Relaxed structures from a DFT study of Sc on Ce's site in CeO2 (Fm-3m)

They can include metastable forms and reference structures, such as a clean host or a free molecule. Learned potentials proposed many of the starting structures, and made any amorphous part.

A periodic cell (Ce19O40Sc, charge -1), relaxed in r2SCAN:
60
Lattice="-2.7188 5.4377 8.1565 8.1565 5.4377 2.7188 -8.1565 5.4377 -2.7188" pbc="T T T"
O -6.822 6.768 -1.392
Sc 0.014 0.017 0.011
Ce -2.693 2.69 0.001
Ce -5.451 5.439 -0.029
Ce 0 5.439 0.001
Ce -2.694 8.187 0.001
O -6.792 6.794 1.348
O -1.333 9.54 1.34
O 1.341 9.54 1.337
O -4.075 4.073 1.361
O -1.356 4.077 1.36
O 1.358 4.072 1.358
O 4.079 4.081 1.369
O -4.075 6.802 1.365
O -1.355 6.803 1.359
O 1.36 6.8 1.356
O 4.083 6.798 1.366
O -4.07 9.52 1.363
Ce -0.001 2.689 2.697
Ce -2.724 5.439 2.714
Ce 2.715 5.439 2.725
Ce -5.436 8.158 2.72
Ce 0.004 8.185 2.693
Ce -2.686 10.873 2.703
O -1.366 4.079 4.082
O 1.363 4.074 4.077
O -4.08 6.795 4.089
O -1.366 6.797 4.082
O 1.364 6.802 4.076
O 4.089 6.793 4.082
O 6.825 6.779 4.061
O -9.541 9.544 4.103
O -6.805 9.52 4.076
O -4.079 9.513 4.081
O -1.35 9.515 4.076
O 1.364 9.522 4.07
O -4.081 12.241 4.081
O -1.352 12.235 4.078
Ce 2.719 8.158 5.438
Ce -5.432 10.876 5.433
Ce 0.006 10.877 5.443
Ce -0.029 5.438 5.455
Ce -2.718 8.129 5.464
Ce -2.722 13.627 5.463
O -4.055 6.771 6.826
O -1.385 6.776 6.818
O 1.351 6.794 6.795
O -6.799 9.518 6.79
O -4.076 9.51 6.8
O -1.36 9.514 6.801
O 1.357 9.511 6.795
O 4.076 9.522 6.803
O -6.8 12.237 6.79
O -4.076 12.236 6.801
O -1.362 12.242 6.8
O 1.356 12.24 6.792
Ce -0.022 8.128 8.155
Ce 2.738 10.874 8.189
Ce -0.022 13.624 8.155
O 4.093 9.532 9.534

A periodic cell (Ce19O40Sc, charge +1), relaxed in r2SCAN:
60
Lattice="-2.7188 5.4377 8.1565 8.1565 5.4377 2.7188 -8.1565 5.4377 -2.7188" pbc="T T T"
O -4.109 6.831 -1.34
Ce -2.681 2.668 -0.008
Ce -5.382 5.355 -0.012
Ce 0.013 5.443 0.013
Ce -2.717 8.146 0.029
Sc -0.197 10.635 0.014
O 1.294 1.281 0.684
O -6.798 6.789 1.08
O -1.367 9.49 1.333
O -4.063 4.062 1.356
O -1.355 4.063 1.353
O 1.385 4.056 1.377
O -4.078 6.762 1.379
O 1.36 6.798 1.354
O -4.09 9.503 1.365
O 1.311 9.528 1.373
O -1.351 6.781 1.461
Ce -0.073 2.748 2.696
Ce 2.72 5.454 2.724
Ce -5.434 8.167 2.686
Ce 0.019 8.173 2.736
Ce -2.701 10.883 2.708
Ce -2.722 5.441 2.75
O -1.339 4.086 4.061
O 1.336 4.075 4.101
O 6.825 6.739 4.085
O -4.074 6.841 4.069
O 1.375 6.783 4.068
O 4.097 6.788 4.069
O -9.554 9.532 4.084
O -6.801 9.547 4.085
O -4.087 9.532 4.093
O -1.36 9.537 4.055
O 1.379 9.508 4.091
O -4.087 12.253 4.095
O -1.359 12.265 4.09
O -1.359 6.806 4.34
Ce -2.779 8.213 5.449
Ce 2.742 8.16 5.435
Ce -5.44 10.902 5.441
Ce -0.002 10.899 5.397
Ce 0.036 5.388 5.46
Ce -2.721 13.615 5.47
O 1.35 12.279 6.684
O -4.059 6.767 6.793
O 1.343 6.843 6.778
O -6.794 9.526 6.792
O -4.07 9.517 6.799
O -1.324 9.516 6.766
O 4.108 9.545 6.811
O 1.413 9.585 6.788
O -4.086 12.223 6.843
O -1.366 12.232 6.806
O -1.424 6.747 7.343
Ce 0.142 8.308 8.145
Ce -0.037 13.623 8.146
Ce 2.765 10.927 8.165
O 1.404 9.574 9.529
O 1.362 12.264 9.482
O 4.08 9.503 9.551

A periodic cell (Ce19O40Sc, charge +3, atomic moments summing to 1.8 μB), relaxed in r2SCAN:
60
Lattice="-2.7188 5.4377 8.1565 8.1565 5.4377 2.7188 -8.1565 5.4377 -2.7188" pbc="T T T"
O -4.108 6.77 -1.357
O -4.075 4.039 -1.325
O -6.81 6.87 -1.307
Ce -2.682 2.729 0.047
Ce -5.445 5.44 -0.006
Ce -2.751 8.07 0.063
Sc 0.018 0.28 0.338
O -1.34 9.582 1.23
O 1.336 9.609 1.243
O 1.47 4.126 1.333
O 1.376 6.83 1.345
O -4.054 4.054 1.411
O -1.31 4.123 1.404
O -6.801 6.816 1.389
O -4.076 6.767 1.365
O -1.355 6.81 1.354
O -4.081 9.46 1.352
Ce -2.724 10.811 2.641
Ce 0.039 2.764 2.737
Ce -2.707 5.423 2.747
Ce 2.765 5.44 2.71
Ce -5.471 8.15 2.721
Ce -0.004 8.201 2.653
O 4.1 6.772 4.035
O -1.404 9.477 4.015
O 1.355 9.528 4.018
O -4.104 12.136 4.002
O -1.357 12.154 4.026
O 1.386 4.129 4.071
O -4.073 6.768 4.088
O -1.352 6.795 4.083
O 1.365 6.82 4.051
O 6.828 6.862 4.111
O -7.06 9.532 4.083
O -4.19 9.469 4.097
O -1.345 4.031 4.187
Ce -2.734 13.357 5.247
Ce 0.031 5.522 5.356
Ce -2.731 8.15 5.435
Ce 2.7 8.152 5.408
Ce -5.497 10.838 5.442
Ce 0.003 10.851 5.415
O 1.329 6.823 6.781
O -4.08 9.504 6.815
O -1.364 9.492 6.768
O 1.34 9.532 6.765
O 1.375 12.232 6.816
O -4.111 12.279 6.753
O -1.35 12.289 6.762
O -4.013 6.7 6.855
O -1.428 6.702 6.875
O 4.062 9.449 6.887
O -2.052 15.062 6.904
Ce -2.701 10.874 8.146
Ce 2.695 10.914 8.075
Ce 0.01 8.162 8.164
Ce 0.032 13.548 8.227
O 1.609 9.489 9.49
O 1.399 12.227 9.492
O 4.768 9.653 9.623

A periodic cell (Ce19O40Sc, atomic moments summing to 0.9 μB), relaxed in r2SCAN:
60
Lattice="-2.7188 5.4377 8.1565 8.1565 5.4377 2.7188 -8.1565 5.4377 -2.7188" pbc="T T T"
O -4.067 4.074 -1.355
O -4.085 6.802 -1.358
O -6.75 6.841 -1.32
Ce -2.678 2.693 -0.004
Ce -5.414 5.406 0.012
Ce 0.007 5.451 0.012
Ce -2.712 8.172 0.014
O -6.784 6.805 1.348
O -1.338 9.527 1.318
O 1.336 9.616 1.333
O -4.055 4.07 1.375
O -1.354 4.073 1.369
O 1.366 4.09 1.362
O 4.084 4.086 1.366
O -4.071 6.8 1.371
O -1.354 6.799 1.382
O 1.36 6.847 1.361
O 4.079 6.806 1.366
O -4.071 9.523 1.366
Ce -0.019 2.735 2.736
Ce -2.718 5.446 2.735
Ce 2.728 5.455 2.729
Ce -5.43 8.167 2.723
Ce 0.002 8.198 2.71
Ce -2.67 10.862 2.708
O 6.917 6.753 4.036
O -1.363 4.093 4.094
O 1.364 4.09 4.088
O -4.076 6.804 4.088
O -1.348 6.812 4.131
O 1.386 6.807 4.081
O 4.142 6.797 4.086
O -9.561 9.531 4.095
O -6.807 9.534 4.085
O -4.072 9.517 4.093
O -1.346 9.525 4.072
O 1.373 9.518 4.078
O -4.078 12.232 4.085
O -1.358 12.245 4.068
Ce 2.738 8.156 5.442
Ce -5.426 10.88 5.437
Ce 0.005 10.892 5.437
Ce -0.019 5.442 5.471
Ce -2.722 8.136 5.471
Ce -2.72 13.608 5.45
O -4.067 6.751 6.809
O 1.349 6.806 6.796
O -4.065 9.507 6.81
O -1.352 9.516 6.793
O 1.364 9.531 6.784
O 4.081 9.521 6.809
O -4.077 12.235 6.812
O -1.36 12.238 6.797
O 1.355 12.254 6.796
O -1.412 6.756 6.907
Ce 0.014 8.172 8.129
Ce 2.721 10.888 8.169
Ce -0.02 13.636 8.156
O 4.089 9.531 9.534
Sc 5.309 10.759 10.733

A periodic cell (Ce19O40Sc, charge +2, atomic moments summing to 0.9 μB), relaxed in r2SCAN:
60
Lattice="-2.7188 5.4377 8.1565 8.1565 5.4377 2.7188 -8.1565 5.4377 -2.7188" pbc="T T T"
O -4.174 6.837 -1.342
Ce -2.666 2.669 -0.015
Ce -5.369 5.335 0.03
Ce 0.009 5.444 0.013
Ce -2.729 8.13 0.032
Sc -0.238 10.57 0.028
O 1.256 1.256 0.612
O -6.802 6.782 1.083
O -1.35 4.053 1.348
O -1.394 9.453 1.342
O -4.054 4.049 1.369
O 1.39 4.03 1.367
O -4.069 6.754 1.378
O 1.376 6.807 1.354
O -4.101 9.497 1.36
O 1.292 9.577 1.368
O -1.338 6.763 1.469
Ce -0.077 2.759 2.736
Ce 2.736 5.464 2.721
Ce -5.438 8.162 2.683
Ce 0.021 8.169 2.738
Ce -2.699 10.887 2.704
Ce -2.717 5.445 2.756
O -1.36 9.551 4.048
O -1.343 4.094 4.064
O 1.344 4.071 4.095
O 6.898 6.715 4.071
O 1.396 6.775 4.061
O 4.133 6.782 4.069
O -4.078 6.852 4.068
O 1.379 9.494 4.1
O -9.568 9.566 4.101
O -6.803 9.555 4.084
O -4.089 9.55 4.079
O -4.118 12.262 4.096
O -1.378 12.271 4.095
O -1.345 6.82 4.339
Ce 0.051 5.376 5.418
Ce -2.788 8.237 5.401
Ce 2.745 8.16 5.433
Ce -5.459 10.902 5.443
Ce 0.003 10.911 5.391
Ce -2.731 13.619 5.474
O 1.339 12.294 6.678
O -3.99 6.754 6.8
O 1.289 6.857 6.779
O -6.793 9.53 6.795
O -4.069 9.515 6.794
O -1.318 9.487 6.763
O 1.428 9.61 6.793
O 4.116 9.552 6.817
O -4.116 12.21 6.847
O -1.377 12.232 6.806
O -1.446 6.719 7.422
Ce 0.181 8.366 8.146
Ce -0.032 13.633 8.145
Ce 2.785 10.944 8.164
O 1.409 9.592 9.527
O 1.396 12.276 9.474
O 4.064 9.477 9.552

A periodic cell (Ce19O40Sc, charge +2, atomic moments summing to 0.9 μB), relaxed in r2SCAN:
60
Lattice="-2.7188 5.4377 8.1565 8.1565 5.4377 2.7188 -8.1565 5.4377 -2.7188" pbc="T T T"
O -4.092 4.068 -1.32
O -4.233 6.812 -1.302
Ce -2.673 2.651 0.024
Ce -5.388 5.306 0.082
Ce -0.012 5.42 0.053
Ce -2.767 8.09 0.071
Sc -0.289 10.525 0.083
O -6.82 6.76 1.133
O -4.072 4.019 1.41
O -1.367 4.024 1.393
O 1.373 3.986 1.411
O 4.106 4.133 1.414
O -4.089 6.727 1.429
O 1.354 6.795 1.402
O -1.435 9.414 1.387
O -4.129 9.473 1.4
O 1.264 9.593 1.418
O -1.358 6.734 1.498
Ce -5.462 8.143 2.728
Ce -2.719 10.863 2.747
Ce -0.093 2.744 2.785
Ce -2.731 5.414 2.793
Ce 2.718 5.441 2.759
Ce -0.003 8.147 2.783
O -1.358 4.078 4.116
O 1.322 4.058 4.141
O 6.928 6.676 4.122
O -4.089 6.833 4.115
O 1.385 6.752 4.105
O 4.134 6.759 4.102
O -6.83 9.537 4.127
O -4.101 9.521 4.12
O -1.383 9.531 4.095
O 1.361 9.467 4.147
O -9.594 9.55 4.15
O -4.115 12.235 4.134
O -1.393 12.251 4.138
O -1.354 6.806 4.332
Ce -2.795 8.205 5.449
Ce -0.019 10.895 5.442
Ce 0.027 5.367 5.466
Ce 2.737 8.131 5.479
Ce -5.473 10.879 5.479
Ce -2.753 13.597 5.517
O 1.322 12.275 6.727
O 1.316 6.837 6.831
O -4.082 9.479 6.829
O -1.338 9.507 6.812
O 1.411 9.587 6.837
O -4.017 6.717 6.852
O 4.097 9.529 6.855
O -4.149 12.175 6.885
O -1.402 12.231 6.854
O -1.368 6.801 7.211
Ce 0.162 8.35 8.184
Ce 2.768 10.919 8.205
Ce -0.053 13.617 8.186
O -1.532 6.638 8.538
O 1.379 12.256 9.52
O 4.03 9.436 9.594

A periodic cell (Ce19O40Sc, charge +1), relaxed in r2SCAN:
60
Lattice="-2.7188 5.4377 8.1565 8.1565 5.4377 2.7188 -8.1565 5.4377 -2.7188" pbc="T T T"
O -4.09 4.091 -1.34
O -4.207 6.82 -1.341
O -6.874 6.861 -1.309
Ce -2.745 2.757 -0.074
Ce -5.459 5.404 0.037
Ce -0.021 5.432 0.014
Ce -2.746 8.162 0.014
O -0.159 1.246 1.225
O -4.11 4.068 1.342
O 1.327 6.825 1.341
O -1.403 9.594 1.29
O 1.317 9.561 1.304
O -1.39 3.994 1.392
O 1.365 4.134 1.393
O 4.079 4.105 1.37
O -6.809 6.834 1.399
O -4.089 6.775 1.398
O -1.374 6.797 1.368
O 4.033 6.833 1.365
O -4.116 9.492 1.391
Ce -2.73 5.44 2.732
Ce 2.741 5.471 2.725
Ce 0 8.203 2.677
Ce -5.451 8.145 2.766
Ce -2.756 10.763 2.785
Ce 0.037 2.872 2.861
O -1.398 12.259 3.961
O -1.371 4.124 4.115
O 1.362 4.143 4.135
O -4.074 6.77 4.14
O -1.333 6.819 4.094
O 1.458 6.842 4.066
O 4.341 6.78 4.081
O -9.558 9.473 4.058
O -6.825 9.542 4.11
O -4.089 9.479 4.109
O -1.372 9.509 4.09
O 1.341 9.543 4.069
O -4.123 12.187 4.084
Ce 2.736 8.163 5.441
Ce -5.479 10.884 5.45
Ce -0.01 10.89 5.432
Ce -2.754 13.563 5.417
Ce -0.023 5.484 5.486
Ce -2.717 8.084 5.504
O -1.4 6.733 6.844
O 1.337 6.838 6.802
O -4.09 9.486 6.807
O -1.368 9.492 6.812
O 1.347 9.531 6.79
O 4.069 9.49 6.774
O -4.142 12.199 6.814
O -1.401 12.2 6.754
O 1.339 12.246 6.814
O -4.126 6.7 6.913
Sc -2.747 16.038 7.92
Ce -0.007 8.2 8.118
Ce 2.713 10.875 8.188
Ce -0.053 13.616 8.15
O 4.087 9.459 9.484

A periodic cell (Ce19O40Sc, charge -1), relaxed in r2SCAN:
60
Lattice="-2.7188 5.4377 8.1565 8.1565 5.4377 2.7188 -8.1565 5.4377 -2.7188" pbc="T T T"
O -6.798 6.817 -1.349
Ce -2.723 2.68 -0.008
Ce -5.484 5.435 -0.048
Ce -2.727 8.172 -0.008
O -1.387 4.066 1.343
O 1.324 4.086 1.336
O -4.104 6.796 1.346
O -1.389 6.791 1.344
O 1.329 6.801 1.34
O -4.095 9.512 1.35
O -1.36 9.531 1.308
O 1.319 9.527 1.327
O -4.104 4.062 1.353
O 4.053 4.064 1.358
O -6.827 6.783 1.354
O 4.052 6.786 1.353
Ce -0.02 2.677 2.675
Ce -2.755 5.427 2.7
Ce 2.684 5.429 2.71
Ce -5.469 8.152 2.705
Ce -0.021 8.182 2.676
Ce -2.712 10.871 2.686
O 6.799 6.764 4.036
O -1.393 4.073 4.066
O 1.336 4.066 4.058
O -4.112 6.785 4.072
O -1.394 6.786 4.068
O 1.335 6.795 4.06
O 4.061 6.782 4.067
O -9.585 9.534 4.079
O -6.842 9.516 4.06
O -4.11 9.501 4.067
O -1.38 9.507 4.052
O 1.334 9.51 4.056
O -4.106 12.232 4.063
O -1.381 12.224 4.058
Ce -0.06 5.434 5.444
Ce -2.743 8.12 5.445
Ce 2.689 8.146 5.425
Ce -5.456 10.865 5.416
Ce -0.02 10.866 5.428
Ce -2.74 13.609 5.437
O -4.086 6.745 6.805
O -1.415 6.767 6.799
O 1.32 6.785 6.781
O -6.823 9.506 6.777
O -4.103 9.494 6.788
O -1.39 9.504 6.779
O 1.33 9.506 6.781
O 4.045 9.511 6.798
O -6.806 12.22 6.774
O -4.099 12.237 6.783
O -1.386 12.232 6.78
O 1.333 12.231 6.788
Ce -2.747 10.87 8.139
Ce -0.053 13.621 8.147
Ce -0.055 8.115 8.152
Ce 2.698 10.87 8.164
O 4.082 9.547 9.54
Sc 5.319 10.809 10.77

A periodic cell (Ce19O40Sc, charge +2, atomic moments summing to 0.9 μB), relaxed in r2SCAN:
60
Lattice="-2.7188 5.4377 8.1565 8.1565 5.4377 2.7188 -8.1565 5.4377 -2.7188" pbc="T T T"
O -4.073 4.094 -1.34
O -7.172 6.828 -1.333
O -4.29 6.823 -1.334
Ce -2.747 2.758 -0.072
Ce -5.424 5.38 0.047
Ce -0.01 5.435 0.012
Ce -2.743 8.158 0.021
O -0.331 1.21 1.21
O -4.101 4.072 1.343
O 1.341 6.813 1.337
O -6.791 6.851 1.341
O -1.383 9.614 1.284
O 1.326 9.575 1.3
O -1.371 4.001 1.394
O 1.387 4.093 1.405
O -4.068 6.768 1.407
O -1.36 6.809 1.379
O -4.109 9.484 1.382
Ce -2.727 5.456 2.739
Ce 2.755 5.479 2.722
Ce 0.014 8.198 2.686
Ce -5.439 8.145 2.761
Ce -2.763 10.762 2.792
Ce 0.012 2.933 2.906
O -1.381 12.271 3.948
O -1.377 4.154 4.126
O -1.323 6.836 4.113
O 4.345 6.778 4.08
O 1.472 6.854 4.063
O -9.552 9.451 4.051
O -6.817 9.55 4.121
O -4.088 9.47 4.109
O -1.36 9.521 4.084
O 1.352 9.553 4.066
O -4.107 12.184 4.091
O 1.36 4.17 4.156
O -4.067 6.77 4.159
Ce 2.748 8.164 5.438
Ce -5.469 10.874 5.447
Ce -0.002 10.89 5.423
Ce -2.754 13.55 5.414
Ce -0.017 5.506 5.506
Ce -2.698 8.093 5.503
O -1.408 12.188 6.744
O 1.36 6.849 6.806
O -4.069 9.475 6.808
O -1.356 9.492 6.813
O 1.354 9.539 6.794
O 4.074 9.489 6.769
O -4.173 12.184 6.823
O 1.34 12.254 6.782
O -1.378 6.727 6.888
O -4.087 6.686 6.953
Sc -2.761 15.978 7.884
Ce 0.029 8.224 8.098
Ce -0.044 13.614 8.148
Ce 2.721 10.876 8.18
O 4.086 9.427 9.464
O 1.381 9.543 9.521
O 1.336 12.266 9.504

A periodic cell (Ce38O78Sc, charge -1), relaxed in r2SCAN:
117
Lattice="-8.1565 5.4377 8.1565 -8.1565 -8.1565 5.4377 8.1565 5.4377 8.1565" pbc="T T T"
O -1.333 -1.335 1.332
Ce -2.686 -0.004 2.685
O -4.082 -4.084 4.077
O -4.075 -1.365 4.075
O -1.357 -1.361 4.07
O -4.073 1.359 4.072
O -1.357 1.355 4.072
O 1.358 1.355 4.07
Sc -8.148 -8.148 5.443
Ce -5.47 -5.47 5.44
Ce -2.724 -2.724 5.432
Ce -5.431 0.004 5.433
Ce -0.001 -0.003 5.434
Ce -2.723 2.716 5.434
Ce 2.725 2.718 5.434
O -6.828 -6.829 6.768
O -6.799 -4.088 6.798
O -4.08 -4.081 6.802
O -6.796 -1.361 6.797
O -4.077 -1.36 6.797
O -1.359 -1.36 6.798
O -6.798 1.366 6.796
O -4.081 1.361 6.792
O -1.358 1.358 6.797
O 1.359 1.358 6.796
O -6.823 4.106 6.823
O -4.085 4.08 6.799
O -1.362 4.076 6.8
O 1.361 4.075 6.798
O 4.086 4.082 6.798
Ce -8.157 -5.471 8.127
Ce -5.431 -2.724 8.161
Ce -8.156 0.001 8.154
Ce -2.724 0.004 8.161
Ce 0 2.712 8.164
Ce -5.471 2.75 8.154
Ce -2.723 5.437 8.158
Ce 2.724 5.437 8.154
O -9.519 -4.082 9.515
O -6.793 -4.081 9.516
O -4.072 -4.08 9.52
O -9.515 -1.36 9.515
O -6.796 -1.36 9.514
O -4.074 -1.355 9.518
O -1.355 -1.359 9.523
O -9.513 1.365 9.51
O -6.8 1.365 9.512
O -4.082 1.363 9.517
O -1.363 1.359 9.52
O 1.364 1.359 9.518
O -6.823 4.102 9.489
O -4.087 4.08 9.513
O -1.36 4.079 9.517
O 1.361 4.08 9.518
O 4.087 4.079 9.511
Ce -8.158 2.748 10.841
Ce -5.471 5.434 10.844
Ce -8.156 -2.727 10.869
Ce -2.683 -2.718 10.907
Ce -10.88 0.003 10.874
Ce -5.432 0.002 10.874
Ce 0.001 -0.031 10.909
Ce -2.724 2.715 10.876
Ce 2.725 2.715 10.876
Ce 0 5.445 10.881
O -12.242 -1.362 12.239
O -9.517 -1.362 12.233
O -6.795 -1.362 12.233
O -4.068 -1.362 12.237
O -9.52 1.359 12.231
O -6.792 1.359 12.23
O -4.073 1.354 12.234
O -1.356 1.351 12.238
O 1.358 1.353 12.239
O -6.8 4.077 12.228
O -4.081 4.072 12.231
O -1.359 4.077 12.236
O 1.36 4.077 12.235
O -4.083 6.797 12.23
O -1.363 6.799 12.235
O 1.364 6.799 12.234
O -1.33 -1.387 12.264
Ce -8.156 0.005 13.586
Ce -2.685 -0.033 13.595
Ce -5.432 2.713 13.589
Ce 0.001 2.716 13.596
Ce -2.724 5.441 13.589
Ce 0.001 8.19 13.624
O -1.332 -1.386 14.929
O -4.075 6.799 14.947
O -12.245 -1.363 14.952
O -9.517 -1.358 14.952
O -6.794 -1.359 14.95
O -4.07 -1.363 14.951
O -9.514 1.36 14.952
O -6.797 1.36 14.953
O -4.074 1.356 14.958
O -1.357 1.352 14.954
O -6.796 4.078 14.952
O -4.078 4.078 14.954
O -1.359 4.076 14.953
O -1.356 6.801 14.953
O -1.336 9.536 14.972
Ce -10.88 0 16.316
Ce -5.432 0.001 16.316
Ce -8.154 2.72 16.316
Ce -2.724 2.713 16.317
Ce -5.431 5.442 16.318
Ce -2.684 8.188 16.308
O -9.512 1.363 17.676
O -6.798 1.363 17.679
O -4.082 1.358 17.678
O -6.798 4.078 17.681
O -4.08 4.082 17.675
O -4.073 6.801 17.673
Ce -5.47 2.72 19.064
O -6.822 4.053 20.418

A periodic cell (Ce38O78Sc, charge +1), relaxed in r2SCAN:
117
Lattice="-8.1565 5.4377 8.1565 -8.1565 -8.1565 5.4377 8.1565 5.4377 8.1565" pbc="T T T"
O -1.389 -1.252 1.279
Ce -2.739 -0.091 2.769
O -1.38 1.392 3.969
O -4.083 -4.086 4.077
O -4.064 -1.38 4.083
O -1.352 -1.357 4.071
O -4.092 1.327 4.08
O 1.371 1.383 4.12
Ce -5.429 -5.425 5.389
Ce -2.704 -2.738 5.449
Ce -5.441 -0.009 5.446
Ce 0.008 0.011 5.438
Ce -2.727 2.716 5.44
Ce 2.747 2.711 5.467
O -8.291 -6.925 6.66
O -6.854 -6.756 6.845
O -6.784 -4.051 6.826
O -4.065 -4.082 6.789
O -6.794 -1.362 6.8
O -4.066 -1.36 6.8
O -1.349 -1.358 6.806
O -6.792 1.337 6.787
O -4.07 1.364 6.794
O -1.351 1.361 6.75
O 1.363 1.357 6.817
O -6.81 4.035 6.753
O -4.078 4.086 6.795
O -1.36 4.084 6.822
O 1.382 4.086 6.828
O 4.103 4.089 6.817
Ce -5.45 2.731 8.15
Ce -5.406 -2.699 8.161
Ce -8.154 -0.003 8.15
Ce -2.712 0.003 8.159
Ce 0.006 2.713 8.164
Ce -2.727 5.438 8.157
Ce 2.742 5.431 8.156
Ce -8.102 -5.302 8.298
O -6.819 4.114 9.445
O -4.062 -4.092 9.523
O -4.066 -1.358 9.511
O -9.516 -1.326 9.519
O -6.791 -1.334 9.519
O -1.355 1.345 9.504
O 1.36 1.339 9.537
O -9.507 1.411 9.506
O -6.799 1.382 9.505
O -4.075 1.36 9.509
O -4.076 4.076 9.525
O -1.361 4.074 9.523
O 1.352 4.071 9.522
O 4.05 4.064 9.54
O -9.5 -4.027 9.566
O -6.764 -4.029 9.573
O -1.348 -1.374 9.556
Ce -8.148 2.764 10.819
Ce -8.152 -2.68 10.921
Ce -2.698 -2.725 10.89
Ce 0.009 -0.067 10.915
Ce -10.868 0.01 10.867
Ce -5.445 0.012 10.859
Ce -2.705 2.715 10.853
Ce 2.705 2.7 10.867
Ce -5.429 5.385 10.897
Ce 0.009 5.42 10.875
O -12.235 -1.348 12.233
O -9.518 -1.348 12.242
O -6.804 -1.349 12.244
O -4.106 -1.342 12.224
O -1.353 1.329 12.226
O 1.359 1.321 12.25
O -9.51 1.37 12.222
O -6.792 1.378 12.219
O -4.062 1.358 12.222
O 1.359 4.047 12.242
O -6.796 4.093 12.213
O -4.081 4.064 12.231
O -1.351 4.052 12.24
O -4.071 6.774 12.239
O -1.36 6.77 12.219
O 1.364 6.775 12.217
O -1.391 -1.455 12.339
Ce -2.738 0.036 13.504
Ce -8.147 0.018 13.585
Ce -5.447 2.714 13.596
Ce 0.008 2.7 13.608
Ce -2.712 5.42 13.595
Ce 0.008 8.119 13.558
O -9.516 -1.364 14.949
O -6.703 -1.365 14.949
O -3.812 -1.372 14.948
O -9.509 1.354 14.942
O -6.797 1.354 14.945
O -4.096 1.357 14.927
O -6.797 4.08 14.941
O -1.358 6.748 14.945
O -1.319 9.456 14.909
O -12.327 -1.362 14.956
O -1.383 1.234 14.986
O -1.354 4.01 14.956
O -4.075 4.074 14.956
O -4.071 6.8 14.956
Sc 0 10.608 16.055
Ce -10.884 -0.008 16.314
Ce -5.407 -0.003 16.313
Ce -8.149 2.704 16.314
Ce -2.729 2.714 16.315
Ce -5.434 5.433 16.322
Ce -2.699 8.165 16.314
O -9.509 1.343 17.647
O -6.775 1.339 17.642
O -4.062 1.336 17.661
O -6.796 4.063 17.683
O -4.076 4.065 17.669
O -4.074 6.789 17.673
Ce -5.451 2.715 19.043
O -6.817 4.002 20.421

A periodic cell (Ce38O78Sc, charge +3, atomic moments summing to 1.8 μB), relaxed in r2SCAN:
117
Lattice="-8.1565 5.4377 8.1565 -8.1565 -8.1565 5.4377 8.1565 5.4377 8.1565" pbc="T T T"
O -1.342 -1.272 1.252
Ce -2.715 0.006 2.713
O -1.363 -1.356 4.025
O -4.081 -4.082 4.081
O -4.077 -1.356 4.077
O -4.082 1.368 4.073
O -1.376 1.369 4.103
O 1.364 1.37 4.104
Ce -2.72 -2.728 5.425
Ce -5.414 -0.028 5.425
Ce -0.006 0.004 5.426
Ce -2.739 2.713 5.431
Ce 2.728 2.713 5.432
Ce -5.45 -5.437 5.452
Sc -8.153 -7.86 5.764
O -6.783 1.451 6.747
O -4.086 -4.101 6.788
O -6.796 -4.037 6.795
O -4.079 -1.371 6.785
O -1.356 -1.377 6.785
O -6.806 -1.307 6.788
O -4.064 1.349 6.812
O -1.36 1.351 6.794
O 1.349 1.352 6.797
O -4.311 4.073 6.79
O -1.425 4.071 6.794
O 1.412 4.072 6.794
O 4.299 4.071 6.792
O -6.823 -6.733 6.857
Ce -5.457 -2.704 8.145
Ce -8.163 0.016 8.143
Ce -2.704 -0.004 8.134
Ce -2.744 5.43 8.15
Ce -8.161 -5.389 8.204
Ce -5.396 2.662 8.225
Ce -0.008 2.683 8.15
Ce 2.735 5.428 8.152
O -6.826 4.171 9.406
O -9.524 -4.06 9.528
O -6.802 -4.057 9.528
O -4.099 -4.056 9.5
O -4.08 -1.354 9.509
O -1.365 -1.391 9.517
O -9.512 -1.333 9.503
O -6.811 -1.329 9.503
O -4.093 1.348 9.516
O -1.361 1.324 9.523
O 1.349 1.325 9.52
O -9.524 1.39 9.508
O -6.802 1.394 9.509
O -4.084 4.048 9.521
O -1.37 4.048 9.492
O 1.358 4.048 9.493
O 4.074 4.047 9.52
Ce -2.773 -2.66 10.803
Ce -8.164 2.755 10.846
Ce -0.005 5.357 10.796
Ce -8.163 -2.707 10.87
Ce -10.865 0 10.891
Ce -5.46 0.001 10.892
Ce -0.004 -0.044 10.901
Ce -2.717 2.691 10.883
Ce 2.706 2.692 10.884
Ce -5.451 5.446 10.874
O -12.249 -1.356 12.21
O -9.526 -1.366 12.224
O -6.797 -1.367 12.226
O -4.076 -1.358 12.21
O -1.365 1.288 12.237
O 1.355 1.288 12.234
O -9.516 1.363 12.236
O -6.809 1.365 12.234
O -4.085 1.355 12.239
O -1.368 4.019 12.225
O 1.359 4.019 12.224
O -6.805 4.081 12.183
O -4.089 4.08 12.233
O -1.374 6.705 12.153
O 1.363 6.707 12.154
O -4.085 6.806 12.232
O -1.333 -1.476 12.302
Ce -0.007 7.932 13.378
Ce -8.161 -0.012 13.591
Ce -2.715 -0.001 13.61
Ce -5.448 2.71 13.583
Ce -0.003 2.713 13.591
Ce -2.754 5.41 13.584
O -12.253 -1.38 14.942
O -9.537 -1.384 14.913
O -6.786 -1.384 14.912
O -4.068 -1.379 14.941
O -4.077 1.336 14.943
O -6.813 4.061 14.942
O -4.089 4.065 14.943
O -1.363 4.131 14.943
O -1.385 6.893 14.905
O -1.338 -1.299 15.009
O -9.519 1.346 14.988
O -6.801 1.347 14.99
O -1.366 1.401 14.955
O -4.103 6.786 14.97
O -0.676 9.639 15.055
O 0.665 9.622 15.057
Ce -10.904 -0.012 16.286
Ce -5.418 -0.013 16.286
Ce -8.162 2.697 16.307
Ce -2.711 2.732 16.302
Ce -5.462 5.433 16.29
Ce -2.77 8.099 16.383
O -4.07 1.38 17.657
O -6.799 4.047 17.677
O -4.085 4.082 17.665
O -4.077 6.787 17.673
O -9.541 1.298 17.757
O -6.785 1.299 17.757
Ce -5.394 2.779 18.961
O -6.837 3.958 20.465
